Relaxed structures: Be2Re

Films of Be2Re with (10-10) faces were cut to different thicknesses. Each has the bulk's composition, and bare surfaces. The in-plane lattice was held at the bulk's, and all atoms relaxed.

Be2Re (P63/mmc), relaxed in PBEsol (VASP):
{"group": "P6_3/mmc", "cell": {"a": 4.345, "c": 7.091}, "sites": [["Be", "2a", 0, 0, 0], ["Be", "6h", 0.1688, 0.3376, 0.75], ["Re", "4f", "1/3", "2/3", 0.0621]]}

Be2Re (P63/mmc), relaxed in r2SCAN (our DFT code):
{"group": "P6_3/mmc", "cell": {"a": 4.355, "c": 7.111}, "sites": [["Be", "2a", 0, 0, 0], ["Be", "6h", 0.1689, 0.3378, 0.75], ["Re", "4f", "1/3", "2/3", 0.0623]]}

The (10-10) surface of Be2Re (P63/mmc), 3.8 Å film, relaxed in PBEsol (VASP):
12
Lattice="4.3454 0 0 0 7.0914 0 0 0 15.5413" pbc="T T F"
Be 2.173 1.773 6.476
Re 0 0.518 6.702
Re 0 3.028 6.702
Be 1.034 5.319 7.017
Be 3.311 5.319 7.017
Be 2.173 0 7.771
Be 2.173 3.546 7.771
Be 1.034 1.773 8.524
Be 3.311 1.773 8.524
Re 0 4.063 8.839
Re 0 6.574 8.839
Be 2.173 5.319 9.066

The (10-10) surface of Be2Re (P63/mmc), 3.8 Å film, relaxed in r2SCAN (our DFT code):
12
Lattice="4.3554 0 0 0 7.1106 0 0 0 15.5413" pbc="T T F"
Be 2.178 1.778 6.475
Re 0 0.515 6.696
Re 0 3.041 6.696
Be 1.031 5.333 7.025
Be 3.324 5.333 7.025
Be 2.178 0 7.771
Be 2.178 3.555 7.771
Be 1.031 1.778 8.516
Be 3.324 1.778 8.516
Re 0 4.07 8.846
Re 0 6.596 8.846
Be 2.178 5.333 9.067

The (10-10) surface of Be2Re (P63/mmc), 7.5 Å film, relaxed in PBEsol (VASP):
24
Lattice="4.3454 0 0 0 7.0914 0 0 0 19.3045" pbc="T T F"
Be 2.173 1.773 6.458
Re 0 0.497 6.706
Re 0 3.049 6.706
Be 1.032 5.319 7.064
Be 3.314 5.319 7.064
Be 2.173 3.568 7.68
Be 2.173 7.069 7.68
Be 1.093 1.773 8.43
Be 3.253 1.773 8.43
Re 0 3.969 9.018
Be 2.173 5.319 8.989
Re 0 6.668 9.018
Re 2.173 0.423 10.286
Be 0 1.773 10.316
Re 2.173 3.122 10.286
Be 1.08 5.319 10.874
Be 3.265 5.319 10.874
Be 0 0.023 11.625
Be 0 3.523 11.625
Be 1.141 1.773 12.241
Be 3.204 1.773 12.241
Re 2.173 4.042 12.599
Re 2.173 6.595 12.599
Be 0 5.319 12.847

The (10-10) surface of Be2Re (P63/mmc), 7.5 Å film, relaxed in r2SCAN (our DFT code):
24
Lattice="4.3554 0 0 0 7.1106 0 0 0 19.3045" pbc="T T F"
Be 2.178 1.778 6.453
Re 0 0.495 6.698
Re 0 3.06 6.698
Be 1.029 5.333 7.062
Be 3.326 5.333 7.062
Be 2.178 3.579 7.673
Be 2.178 7.087 7.673
Be 1.092 1.778 8.424
Be 3.263 1.778 8.424
Re 0 3.981 9.018
Be 2.178 5.333 8.988
Re 0 6.685 9.018
Re 2.178 0.426 10.287
Be 0 1.778 10.317
Re 2.178 3.129 10.287
Be 1.085 5.333 10.881
Be 3.27 5.333 10.881
Be 0 0.023 11.632
Be 0 3.532 11.632
Be 1.148 1.778 12.243
Be 3.207 1.778 12.243
Re 2.178 4.05 12.607
Re 2.178 6.616 12.607
Be 0 5.333 12.851

The (10-10) surface of Be2Re (P63/mmc), 11.3 Å film, relaxed in PBEsol (VASP):
36
Lattice="4.3454 0 0 0 7.0914 0 0 0 23.0678" pbc="T T F"
Be 2.173 1.773 6.445
Re 0 0.48 6.698
Re 0 3.066 6.698
Be 1.028 5.319 7.073
Be 3.318 5.319 7.073
Be 2.173 3.57 7.688
Be 2.173 7.067 7.688
Be 1.101 1.773 8.404
Be 3.244 1.773 8.404
Re 0 3.985 9.009
Be 2.173 5.319 9.013
Re 0 6.652 9.009
Re 2.173 0.433 10.268
Be 0 1.773 10.274
Re 2.173 3.112 10.268
Be 1.11 5.319 10.888
Be 3.236 5.319 10.888
Be 0 0 11.534
Be 0 3.546 11.534
Be 1.11 1.773 12.18
Be 3.236 1.773 12.18
Re 2.173 3.979 12.8
Be 0 5.319 12.794
Re 2.173 6.658 12.8
Re 0 0.439 14.059
Be 2.173 1.773 14.055
Re 0 3.106 14.059
Be 1.101 5.319 14.664
Be 3.244 5.319 14.664
Be 2.173 0.024 15.38
Be 2.173 3.521 15.38
Be 1.028 1.773 15.995
Be 3.318 1.773 15.995
Re 0 4.025 16.37
Re 0 6.612 16.37
Be 2.173 5.319 16.622

The (10-10) surface of Be2Re (P63/mmc), 11.3 Å film, relaxed in r2SCAN (our DFT code):
36
Lattice="4.3554 0 0 0 7.1106 0 0 0 23.0678" pbc="T T F"
Be 2.178 1.778 6.428
Re 0 0.48 6.684
Re 0 3.075 6.684
Be 1.024 5.333 7.07
Be 3.332 5.333 7.07
Be 2.178 3.581 7.674
Be 2.178 7.085 7.674
Be 1.1 1.778 8.391
Be 3.256 1.778 8.391
Re 0 3.995 9.005
Be 2.178 5.333 9.005
Re 0 6.67 9.005
Re 2.178 0.44 10.265
Be 0 1.778 10.27
Re 2.178 3.116 10.265
Be 1.112 5.333 10.883
Be 3.243 5.333 10.883
Be 0 0 11.534
Be 0 3.555 11.534
Be 1.112 1.778 12.184
Be 3.243 1.778 12.184
Re 2.178 3.995 12.803
Be 0 5.333 12.798
Re 2.178 6.671 12.803
Re 0 0.44 14.063
Be 2.178 1.778 14.062
Re 0 3.115 14.063
Be 1.1 5.333 14.677
Be 3.256 5.333 14.677
Be 2.178 0.025 15.394
Be 2.178 3.53 15.394
Be 1.024 1.778 15.998
Be 3.332 1.778 15.998
Re 0 4.036 16.384
Re 0 6.63 16.384
Be 2.178 5.333 16.64
